Relaxed structures: HfZrMoN3

In HfZrMoN3, every Mo atom was replaced by Ti, V or Nb. Each began in the structure of HfZrMoN3, and the atoms and the lattice relaxed within its symmetry.

HfZrTiN3 (P-6m2), relaxed in r2SCAN:
{"group": "P-6m2", "cell": {"a": 3.094, "c": 16.044}, "sites": [["Hf", "2h", "1/3", "2/3", 0.1724], ["N", "2g", 0, 0, 0.0874], ["N", "2g", 0, 0, 0.256], ["N", "2g", 0, 0, 0.4135], ["Ti", "2i", "2/3", "1/3", 0.3357], ["Zr", "1d", "1/3", "2/3", 0.5], ["Zr", "1e", "2/3", "1/3", 0]]}

HfZrTiN3 (P-6m2), relaxed in PBEsol:
{"group": "P-6m2", "cell": {"a": 3.075, "c": 15.913}, "sites": [["Hf", "2h", "1/3", "2/3", 0.1726], ["N", "2g", 0, 0, 0.0872], ["N", "2g", 0, 0, 0.2567], ["N", "2g", 0, 0, 0.4134], ["Ti", "2i", "2/3", "1/3", 0.3358], ["Zr", "1d", "1/3", "2/3", 0.5], ["Zr", "1e", "2/3", "1/3", 0]]}

HfZrTiN3 (P-6m2), relaxed in r2SCAN+SOC:
{"group": "P-6m2", "cell": {"a": 3.093, "c": 16.039}, "sites": [["Hf", "2h", "1/3", "2/3", 0.1724], ["N", "2g", 0, 0, 0.0875], ["N", "2g", 0, 0, 0.256], ["N", "2g", 0, 0, 0.4135], ["Ti", "2i", "2/3", "1/3", 0.3357], ["Zr", "1d", "1/3", "2/3", 0.5], ["Zr", "1e", "2/3", "1/3", 0]]}

HfZrVN3 (P-6m2), relaxed in PBEsol:
{"group": "P-6m2", "cell": {"a": 3.02, "c": 16.006}, "sites": [["Hf", "2h", "1/3", "2/3", 0.1725], ["N", "2g", 0, 0, 0.0876], ["N", "2g", 0, 0, 0.2602], ["N", "2g", 0, 0, 0.4112], ["V", "2i", "2/3", "1/3", 0.3365], ["Zr", "1d", "1/3", "2/3", 0.5], ["Zr", "1e", "2/3", "1/3", 0]]}

HfZrVN3 (P-6m2), relaxed in r2SCAN+SOC:
{"group": "P-6m2", "cell": {"a": 3.04, "c": 16.121}, "sites": [["Hf", "2h", "1/3", "2/3", 0.1721], ["N", "2g", 0, 0, 0.0875], ["N", "2g", 0, 0, 0.259], ["N", "2g", 0, 0, 0.4112], ["V", "2i", "2/3", "1/3", 0.3361], ["Zr", "1d", "1/3", "2/3", 0.5], ["Zr", "1e", "2/3", "1/3", 0]]}

HfZrNbN3 (P-6m2), relaxed in PBEsol (doubtful: two programs disagree under PBEsol):
{"group": "P-6m2", "cell": {"a": 3.074, "c": 16.394}, "sites": [["Hf", "2h", "1/3", "2/3", 0.166], ["N", "2g", 0, 0, 0.0847], ["N", "2g", 0, 0, 0.2523], ["N", "2g", 0, 0, 0.4128], ["Nb", "2i", "2/3", "1/3", 0.3331], ["Zr", "1d", "1/3", "2/3", 0.5], ["Zr", "1e", "2/3", "1/3", 0]]}

HfZrNbN3 (P-6m2), relaxed in r2SCAN+SOC:
{"group": "P-6m2", "cell": {"a": 3.091, "c": 16.536}, "sites": [["Hf", "2h", "1/3", "2/3", 0.1655], ["N", "2g", 0, 0, 0.0847], ["N", "2g", 0, 0, 0.2514], ["N", "2g", 0, 0, 0.4124], ["Nb", "2i", "2/3", "1/3", 0.3327], ["Zr", "1d", "1/3", "2/3", 0.5], ["Zr", "1e", "2/3", "1/3", 0]]}
